Relaxed structures: Ag5PS4I2

Biaxial strain was applied to Ag5PS4I2 in the (001) plane. Positive strain is tensile. Indices refer to the conventional cell of the ordered crystal (Amm2). The atoms and the rest of the lattice relaxed, so that the only stress is the imposed one.

Ag5PS4I2 (Amm2), -1% biaxial strain in the (001) plane, relaxed in PBEsol:
{"group": "Amm2", "cell": {"a": 7.36, "b": 11.095, "c": 6.735}, "sites": [["Ag", "2b", 0.5, 0, 0.5707], ["Ag", "8f", 0.2034, 0.1863, 0.1432], ["I", "4e", 0.5, 0.1722, 0.8861], ["P", "2a", 0, 0, 0.5313], ["S", "4c", 0.2282, 0, 0.3479], ["S", "4d", 0, 0.145, 0.7255]]}

Ag5PS4I2 (Amm2), +1% biaxial strain in the (001) plane, relaxed in PBEsol:
{"group": "Amm2", "cell": {"a": 7.509, "b": 11.319, "c": 6.506}, "sites": [["Ag", "2b", 0.5, 0, 0.4407], ["Ag", "8f", 0.202, 0.19, 0.8544], ["I", "4e", 0.5, 0.1691, 0.1144], ["P", "2a", 0, 0, 0.4669], ["S", "4c", 0.2238, 0, 0.6576], ["S", "4d", 0, 0.1444, 0.2686]]}

Ag5PS4I2 (Amm2), +2% biaxial strain in the (001) plane, relaxed in PBEsol:
{"group": "Amm2", "cell": {"a": 7.583, "b": 11.431, "c": 6.397}, "sites": [["Ag", "2b", 0.5, 0, 0.4461], ["Ag", "8f", 0.2017, 0.1917, 0.8531], ["I", "4e", 0.5, 0.1675, 0.1145], ["P", "2a", 0, 0, 0.4662], ["S", "4c", 0.2217, 0, 0.6603], ["S", "4d", 0, 0.1442, 0.266]]}

Ag5PS4I2 (Amm2), +2% biaxial strain in the (001) plane, other dimensions held, relaxed in PBEsol:
{"group": "Amm2", "cell": {"a": 7.583, "b": 11.431, "c": 6.619}, "sites": [["Ag", "2b", 0.5, 0, 0.5607], ["Ag", "8f", 0.2052, 0.191, 0.1504], ["I", "4e", 0.5, 0.1689, 0.887], ["P", "2a", 0, 0, 0.529], ["S", "4c", 0.2233, 0, 0.3423], ["S", "4d", 0, 0.1446, 0.722]]}
